Relaxed structures: PtAgCuAl

In PtAgCuAl, every Al atom was replaced by Ni, Ga or In. Each began in the structure of PtAgCuAl, and the atoms and the lattice relaxed within its symmetry.

PtAgCuAl (Pmmm), unstable to distortion according to a learned potential, relaxed in WC (GPAW):
{"group": "Pmmm", "cell": {"a": 3.625, "b": 3.852, "c": 4.101}, "sites": [["Ag", "1d", 0.5, 0, 0.5], ["Al", "1a", 0, 0, 0], ["Cu", "1g", 0, 0.5, 0.5], ["Pt", "1f", 0.5, 0.5, 0]]}

PtAgCuNi (Pmmm), unstable to distortion according to a learned potential, relaxed in PBEsol (VASP):
{"group": "Pmmm", "cell": {"a": 2.747, "b": 4.382, "c": 4.414}, "sites": [["Ag", "1d", 0.5, 0, 0.5], ["Cu", "1g", 0, 0.5, 0.5], ["Ni", "1a", 0, 0, 0], ["Pt", "1f", 0.5, 0.5, 0]]}

PtAgCuIn (Pmmm), relaxed in PBEsol (VASP):
{"group": "Pmmm", "cell": {"a": 3.906, "b": 3.929, "c": 4.101}, "sites": [["Ag", "1g", 0, 0.5, 0.5], ["Cu", "1d", 0.5, 0, 0.5], ["In", "1a", 0, 0, 0], ["Pt", "1f", 0.5, 0.5, 0]]}

PtAgCuIn (Pmmm), relaxed in WC (GPAW):
{"group": "Pmmm", "cell": {"a": 3.91, "b": 3.933, "c": 4.119}, "sites": [["Ag", "1g", 0, 0.5, 0.5], ["Cu", "1d", 0.5, 0, 0.5], ["In", "1a", 0, 0, 0], ["Pt", "1f", 0.5, 0.5, 0]]}

PtAgCuNi (Pmmm), held on the lattice of PtAgCuAl, spin-polarized, relaxed in PBEsol (VASP):
{"group": "Pmmm", "cell": {"a": 3.601, "b": 3.851, "c": 4.09}, "sites": [["Ag", "1d", 0.5, 0, 0.5], ["Cu", "1g", 0, 0.5, 0.5], ["Ni", "1a", 0, 0, 0], ["Pt", "1f", 0.5, 0.5, 0]]}
